Relaxed structures: Mg5Sc3

One point defect at a time was put into Mg5Sc3: Mg vacancy (site 3 of 3); Sc vacancy (8-fold site); Sc vacancy (14-fold site). The perfect cell has 32 atoms. Its lattice was held, and the atoms relaxed.

Mg5Sc3 (Cmmm), relaxed in r2SCAN:
{"group": "Cmmm", "cell": {"a": 7.344, "b": 10.055, "c": 4.99}, "sites": [["Mg", "2b", 0, 0.5, 0], ["Mg", "4e", 0.25, 0.25, 0], ["Mg", "4h", 0.2488, 0, 0.5], ["Sc", "2a", 0, 0, 0], ["Sc", "4j", 0, 0.2545, 0.5]]}

A neutral Mg vacancy (site 3 of 3) in Mg5Sc3 (Cmmm), 32-atom cell, relaxed in r2SCAN:
{"group": "Fmm2", "cell": {"a": 9.98, "b": 20.109, "c": 14.689}, "sites": [["Mg", "4a", 0, 0, 0.1193], ["Mg", "4a", 0, 0, 0.6412], ["Mg", "4a", 0, 0, 0.8692], ["Mg", "8b", 0.25, 0.25, 0.2453], ["Mg", "8c", 0, 0.2443, 0.6206], ["Mg", "8c", 0, 0.2479, 0.3785], ["Mg", "8d", 0.2483, 0, 0.4949], ["Mg", "16e", 0.244, 0.1208, 0.6251], ["Mg", "16e", 0.2463, 0.1298, 0.8748], ["Sc", "8b", 0.25, 0.25, 0.0044], ["Sc", "8c", 0, 0.1109, 0.4885], ["Sc", "8c", 0, 0.1246, 0.0002], ["Sc", "8c", 0, 0.1294, 0.2454], ["Sc", "8c", 0, 0.1294, 0.7538], ["Sc", "8d", 0.2155, 0, 0.2669]]}

A neutral Mg vacancy (site 3 of 3) in Mg5Sc3 (Cmmm), 32-atom cell, relaxed in PBEsol:
{"group": "Fmm2", "cell": {"a": 9.892, "b": 19.936, "c": 14.597}, "sites": [["Mg", "4a", 0, 0, 0.1191], ["Mg", "4a", 0, 0, 0.6406], ["Mg", "4a", 0, 0, 0.8695], ["Mg", "8b", 0.25, 0.25, 0.2452], ["Mg", "8c", 0, 0.2452, 0.6212], ["Mg", "8c", 0, 0.2479, 0.3783], ["Mg", "8d", 0.2454, 0, 0.4934], ["Mg", "16e", 0.2448, 0.1208, 0.6252], ["Mg", "16e", 0.2462, 0.1297, 0.8748], ["Sc", "8b", 0.25, 0.25, 0.0044], ["Sc", "8c", 0, 0.1122, 0.4897], ["Sc", "8c", 0, 0.1247, 0.9999], ["Sc", "8c", 0, 0.1283, 0.2465], ["Sc", "8c", 0, 0.1293, 0.7534], ["Sc", "8d", 0.2173, 0, 0.2662]]}

A neutral Sc vacancy (8-fold site) in Mg5Sc3 (Cmmm), 32-atom cell, relaxed in r2SCAN:
{"group": "Fmmm", "cell": {"a": 9.98, "b": 14.689, "c": 20.109}, "sites": [["Mg", "8h", 0, 0.2369, 0.5], ["Mg", "8i", 0, 0, 0.2457], ["Mg", "16k", 0.25, 0.1295, 0.25], ["Mg", "16m", 0, 0.121, 0.1178], ["Mg", "16m", 0, 0.1252, 0.3724], ["Mg", "16o", 0.2282, 0.1125, 0], ["Sc", "4b", 0, 0, 0.5], ["Sc", "8c", 0, 0.25, 0.25], ["Sc", "16j", 0.25, 0.25, 0.1197], ["Sc", "16n", 0.2407, 0, 0.3672]]}

A neutral Sc vacancy (8-fold site) in Mg5Sc3 (Cmmm), 32-atom cell, relaxed in PBEsol:
{"group": "Fmmm", "cell": {"a": 9.892, "b": 14.597, "c": 19.936}, "sites": [["Mg", "8h", 0, 0.2367, 0.5], ["Mg", "8i", 0, 0, 0.2457], ["Mg", "16k", 0.25, 0.1295, 0.25], ["Mg", "16m", 0, 0.1209, 0.1178], ["Mg", "16m", 0, 0.1251, 0.3724], ["Mg", "16o", 0.2279, 0.1123, 0], ["Sc", "4b", 0, 0, 0.5], ["Sc", "8c", 0, 0.25, 0.25], ["Sc", "16j", 0.25, 0.25, 0.1199], ["Sc", "16n", 0.2408, 0, 0.3673]]}

A neutral Sc vacancy (14-fold site) in Mg5Sc3 (Cmmm), 32-atom cell, relaxed in r2SCAN:
{"group": "Fmm2", "cell": {"a": 9.98, "b": 14.689, "c": 20.109}, "sites": [["Mg", "8b", 0.25, 0.25, 0.2458], ["Mg", "8c", 0, 0.1203, 0.2436], ["Mg", "8c", 0, 0.1204, 0.0093], ["Mg", "8c", 0, 0.1222, 0.4962], ["Mg", "8c", 0, 0.125, 0.7543], ["Mg", "8d", 0.2443, 0, 0.4942], ["Mg", "16e", 0.2287, 0.1139, 0.1245], ["Mg", "16e", 0.2499, 0.1288, 0.3752], ["Sc", "4a", 0, 0, 0.3721], ["Sc", "4a", 0, 0, 0.6236], ["Sc", "4a", 0, 0, 0.8802], ["Sc", "8b", 0.25, 0.25, 0.0032], ["Sc", "8c", 0, 0.232, 0.6263], ["Sc", "8c", 0, 0.25, 0.3729], ["Sc", "8d", 0.2376, 0, 0.7556]]}

A neutral Sc vacancy (14-fold site) in Mg5Sc3 (Cmmm), 32-atom cell, relaxed in PBEsol:
{"group": "Fmm2", "cell": {"a": 9.892, "b": 14.597, "c": 19.936}, "sites": [["Mg", "8b", 0.25, 0.25, 0.2456], ["Mg", "8c", 0, 0.1201, 0.2434], ["Mg", "8c", 0, 0.1211, 0.0091], ["Mg", "8c", 0, 0.1229, 0.496], ["Mg", "8c", 0, 0.1242, 0.754], ["Mg", "8d", 0.2444, 0, 0.4942], ["Mg", "16e", 0.2284, 0.1138, 0.1247], ["Mg", "16e", 0.25, 0.1291, 0.8754], ["Sc", "4a", 0, 0, 0.372], ["Sc", "4a", 0, 0, 0.6232], ["Sc", "4a", 0, 0, 0.8801], ["Sc", "8b", 0.25, 0.25, 0.0035], ["Sc", "8c", 0, 0.2314, 0.6262], ["Sc", "8c", 0, 0.25, 0.8725], ["Sc", "8d", 0.2382, 0, 0.7562]]}
